Relaxed structures: Au6Cu7

In Au6Cu7, one Au atom in 24 (16-fold site) was replaced by Li or Ag. All runs used one cell of 52 atoms, in which the atoms and the lattice relaxed.

Au6Cu7 (R-3m), relaxed in PBEsol:
{"group": "R-3m", "cell": {"a": 4.907, "c": 26.166}, "sites": [["Au", "6c", 0, 0, 0.1666], ["Au", "6c", 0, 0, 0.3444], ["Au", "6c", 0, 0, 0.4491], ["Cu", "3a", 0, 0, 0], ["Cu", "18h", 0.0007, 0.5004, 0.4106]]}

Li substituting for Au (16-fold site) in Au6Cu7 (R-3m), 1 in 24, relaxed in r2SCAN:
{"group": "R3m", "cell": {"a": 9.899, "c": 26.239}, "sites": [["Au", "3a", 0, 0, 0.0527], ["Au", "3a", 0, 0, 0.3341], ["Au", "3a", 0, 0, 0.6669], ["Au", "3a", 0, 0, 0.8417], ["Au", "3a", 0, 0, 0.9476], ["Au", "9b", 0.0028, 0.5014, 0.9488], ["Au", "9b", 0.0038, 0.5019, 0.0519], ["Au", "9b", 0.0126, 0.5063, 0.1575], ["Au", "9b", 0.0312, 0.5156, 0.8437], ["Au", "9b", 0.1674, 0.3348, 0.9998], ["Au", "9b", 0.168, 0.3361, 0.6666], ["Cu", "3a", 0, 0, 0.503], ["Cu", "9b", 0.0051, 0.5026, 0.499], ["Cu", "9b", 0.0831, 0.1662, 0.7545], ["Cu", "9b", 0.0833, 0.1666, 0.5798], ["Cu", "9b", 0.166, 0.083, 0.2425], ["Cu", "9b", 0.1675, 0.0837, 0.4261], ["Cu", "18c", 0.0832, 0.4161, 0.5769], ["Cu", "18c", 0.0834, 0.4167, 0.7552], ["Li", "3a", 0, 0, 0.1508]]}

Li substituting for Au (16-fold site) in Au6Cu7 (R-3m), 1 in 24, relaxed in PBEsol:
{"group": "R3m", "cell": {"a": 9.809, "c": 26.117}, "sites": [["Au", "3a", 0, 0, 0.1662], ["Au", "3a", 0, 0, 0.4469], ["Au", "3a", 0, 0, 0.5509], ["Au", "3a", 0, 0, 0.6565], ["Au", "3a", 0, 0, 0.8332], ["Au", "9b", 0.0004, 0.5002, 0.8335], ["Au", "9b", 0.0016, 0.5008, 0.1667], ["Au", "9b", 0.1678, 0.3355, 0.8843], ["Au", "9b", 0.1679, 0.3358, 0.7822], ["Au", "9b", 0.171, 0.3421, 0.677], ["Au", "9b", 0.1784, 0.3567, 0.9891], ["Cu", "3a", 0, 0, 0.998], ["Cu", "9b", 0.083, 0.1659, 0.2574], ["Cu", "9b", 0.0837, 0.1674, 0.0749], ["Cu", "9b", 0.1659, 0.0829, 0.7448], ["Cu", "9b", 0.1669, 0.0834, 0.9212], ["Cu", "9b", 0.1687, 0.3373, 0.334], ["Cu", "18c", 0.0005, 0.2503, 0.5898], ["Cu", "18c", 0.0831, 0.4163, 0.0777], ["Li", "3a", 0, 0, 0.3482]]}

Ag substituting for Au (16-fold site) in Au6Cu7 (R-3m), 1 in 24, relaxed in r2SCAN:
{"group": "R3m", "cell": {"a": 9.9, "c": 26.301}, "sites": [["Ag", "3a", 0, 0, 0.3455], ["Au", "3a", 0, 0, 0.1664], ["Au", "3a", 0, 0, 0.4496], ["Au", "3a", 0, 0, 0.5526], ["Au", "3a", 0, 0, 0.6575], ["Au", "3a", 0, 0, 0.8334], ["Au", "9b", 0.0006, 0.5003, 0.1667], ["Au", "9b", 0.1667, 0.3334, 0.1665], ["Au", "9b", 0.1671, 0.3341, 0.8844], ["Au", "9b", 0.1673, 0.3346, 0.7817], ["Au", "9b", 0.1686, 0.3373, 0.6766], ["Au", "9b", 0.1703, 0.3405, 0.9894], ["Cu", "3a", 0, 0, 0.9992], ["Cu", "9b", 0.0833, 0.1665, 0.2561], ["Cu", "9b", 0.0835, 0.167, 0.0764], ["Cu", "9b", 0.1665, 0.0833, 0.7447], ["Cu", "9b", 0.1667, 0.0833, 0.9219], ["Cu", "9b", 0.1678, 0.3356, 0.3335], ["Cu", "18c", 0.0002, 0.2505, 0.5894], ["Cu", "18c", 0.0836, 0.4169, 0.0775]]}

Ag substituting for Au (16-fold site) in Au6Cu7 (R-3m), 1 in 24, relaxed in PBEsol:
{"group": "R3m", "cell": {"a": 9.812, "c": 26.173}, "sites": [["Ag", "3a", 0, 0, 0.1544], ["Au", "3a", 0, 0, 0.0505], ["Au", "3a", 0, 0, 0.3336], ["Au", "3a", 0, 0, 0.6666], ["Au", "3a", 0, 0, 0.8437], ["Au", "3a", 0, 0, 0.9484], ["Au", "9b", 0.0001, 0.5001, 0.6667], ["Au", "9b", 0.0005, 0.5002, 0.9492], ["Au", "9b", 0.0008, 0.5004, 0.051], ["Au", "9b", 0.0024, 0.5012, 0.1558], ["Au", "9b", 0.005, 0.5025, 0.8445], ["Au", "9b", 0.1668, 0.3337, 0.6667], ["Cu", "3a", 0, 0, 0.5005], ["Cu", "9b", 0.0016, 0.5008, 0.4999], ["Cu", "9b", 0.0831, 0.1663, 0.7557], ["Cu", "9b", 0.0835, 0.1669, 0.5776], ["Cu", "9b", 0.1663, 0.0832, 0.2438], ["Cu", "9b", 0.1672, 0.0836, 0.4234], ["Cu", "18c", 0.0003, 0.25, 0.0894], ["Cu", "18c", 0.0833, 0.4163, 0.5772]]}
